Relaxed structures: SnGe3

Films of SnGe3 with (11-20) faces were cut to different thicknesses. Hydrogen caps every broken bond. Indices refer to the conventional cell of the ordered crystal (R3m). On the cubic axes of the simpler crystal in which Ge and Sn aren't told apart, (11-20) is of the type {110}. The in-plane lattice was held at the bulk's, and all atoms relaxed.

SnGe3 (R3m), relaxed in PBE (GPAW):
{"group": "R3m", "cell": {"a": 4.237, "c": 20.801}, "sites": [["Ge", "3a", 0, 0, 0.0048], ["Ge", "3a", 0, 0, 0.1248], ["Ge", "3a", 0, 0, 0.4956], ["Sn", "3a", 0, 0, 0.6248]]}

SnGe3 (R3m), relaxed in LDA (SIESTA):
{"group": "R3m", "cell": {"a": 4.167, "c": 20.451}, "sites": [["Ge", "3a", 0, 0, 0.5044], ["Ge", "3a", 0, 0, 0.8751], ["Ge", "3a", 0, 0, 0.9952], ["Sn", "3a", 0, 0, 0.3753]]}

The (11-20) surface of SnGe3 (R3m), 4.2 Å film, hydrogen-capped, relaxed in PBE (GPAW):
16
Lattice="7.3527 -0.0007 0 -2.4411 6.9211 0 0 0 17.9353" pbc="T T F"
H -1.977 6.705 6.465
H -0.62 2.814 6.669
H 2.969 2.998 6.712
H 2.032 6.567 6.717
Ge 6.032 3.42 7.933
Sn -1.211 6.06 7.881
Ge 3.711 0.077 8.018
Ge 3.718 2.56 8.019
Ge 2.491 3.538 9.917
Ge 2.497 6.021 9.917
Ge 4.811 6.881 10.002
Sn 0.01 2.6 10.054
H 3.252 3.107 11.218
H 1.749 6.459 11.223
H -1.841 6.274 11.266
H -0.756 3.244 11.471

The (11-20) surface of SnGe3 (R3m), 4.2 Å film, hydrogen-capped, relaxed in LDA (SIESTA):
16
Lattice="7.229 -0.0016 0 -2.4008 6.807 0 0 0 17.9353" pbc="T T F"
H -1.981 6.627 6.502
H -0.588 2.74 6.68
H 2.892 2.96 6.733
H 2.028 6.449 6.731
Ge 5.938 3.357 7.934
Sn -1.193 5.963 7.9
Ge 3.656 0.071 8.024
Ge 3.652 2.518 8.028
Ge 2.456 3.474 9.911
Ge 2.452 5.922 9.907
Sn 0.007 2.559 10.035
Ge 4.738 6.76 10.001
H 3.229 3.045 11.204
H 1.692 6.364 11.203
H -1.789 6.144 11.255
H -0.78 3.223 11.433

The (11-20) surface of SnGe3 (R3m), 6.4 Å film, hydrogen-capped, relaxed in PBE (GPAW):
20
Lattice="7.3527 -0.0007 0 -2.4411 6.9211 0 0 0 20.0551" pbc="T T F"
H -1.949 6.74 6.454
H -0.662 2.803 6.611
H 2.924 2.985 6.765
H 2.071 6.572 6.768
Ge 6.027 3.42 7.892
Sn -1.203 6.06 7.868
Ge 3.728 0.067 8.064
Ge 3.708 2.565 8.06
Sn -0.001 2.594 10.028
Ge 2.519 3.511 10.028
Ge 2.488 6.045 10.028
Ge 4.844 6.864 10.028
Ge 3.728 0.067 11.991
Ge 3.708 2.565 11.995
Ge 6.027 3.42 12.164
Sn -1.203 6.06 12.187
H 2.924 2.985 13.29
H 2.071 6.572 13.287
H -0.662 2.803 13.444
H -1.949 6.74 13.601

The (11-20) surface of SnGe3 (R3m), 6.4 Å film, hydrogen-capped, relaxed in LDA (SIESTA):
20
Lattice="7.229 -0.0016 0 -2.4008 6.807 0 0 0 20.0551" pbc="T T F"
H -1.945 6.663 6.501
H -0.63 2.725 6.653
H 2.847 2.941 6.8
H 2.069 6.457 6.803
Ge 5.928 3.36 7.916
Sn -1.183 5.963 7.898
Ge 3.672 0.062 8.089
Ge 3.641 2.523 8.086
Sn -0.007 2.556 10.028
Ge 2.474 3.451 10.028
Ge 2.444 5.942 10.028
Ge 4.766 6.75 10.028
Ge 3.672 0.062 11.966
Ge 3.641 2.523 11.969
Ge 5.928 3.36 12.139
Sn -1.183 5.963 12.157
H 2.847 2.941 13.255
H 2.069 6.457 13.252
H -0.63 2.725 13.402
H -1.945 6.663 13.554

The (11-20) surface of SnGe3 (R3m), 8.5 Å film, hydrogen-capped, relaxed in PBE (GPAW):
24
Lattice="7.3527 -0.0007 0 -2.4411 6.9211 0 0 0 22.1749" pbc="T T F"
H -1.919 6.74 6.407
H -0.685 2.791 6.592
H 2.9 2.985 6.812
H 2.091 6.577 6.811
Sn -1.207 6.061 7.839
Ge 6.025 3.422 7.877
Ge 3.721 0.066 8.094
Ge 3.71 2.566 8.093
Sn 0.003 2.597 10.015
Ge 4.836 6.871 9.995
Ge 2.532 3.505 10.076
Ge 2.477 6.053 10.07
Ge 3.752 0.045 12.099
Ge 3.697 2.592 12.105
Ge 6.056 3.411 12.18
Sn -1.218 6.057 12.16
Ge 2.5 3.527 14.08
Ge 2.49 6.026 14.082
Sn 0.014 2.6 14.336
Ge 4.805 6.882 14.297
H 3.311 3.116 15.364
H 1.68 6.445 15.363
H -1.905 6.252 15.583
H -0.698 3.28 15.768

The (11-20) surface of SnGe3 (R3m), 8.5 Å film, hydrogen-capped, relaxed in LDA (SIESTA):
24
Lattice="7.229 -0.0016 0 -2.4008 6.807 0 0 0 22.1749" pbc="T T F"
H -1.918 6.665 6.476
H -0.653 2.714 6.646
H 2.824 2.941 6.866
H 2.087 6.462 6.865
Ge 5.929 3.361 7.917
Sn -1.188 5.963 7.891
Ge 3.663 0.062 8.138
Ge 3.645 2.524 8.137
Sn 0.002 2.556 10.026
Ge 4.756 6.756 10.017
Ge 2.488 3.447 10.093
Ge 2.433 5.949 10.087
Ge 3.688 0.043 12.082
Ge 3.633 2.546 12.088
Sn -1.198 5.96 12.149
Ge 5.956 3.353 12.158
Ge 2.463 3.465 14.037
Ge 2.444 5.927 14.038
Sn 0.012 2.559 14.284
Ge 4.728 6.764 14.258
H 3.287 3.059 15.31
H 1.624 6.345 15.309
H -1.854 6.118 15.529
H -0.717 3.261 15.698
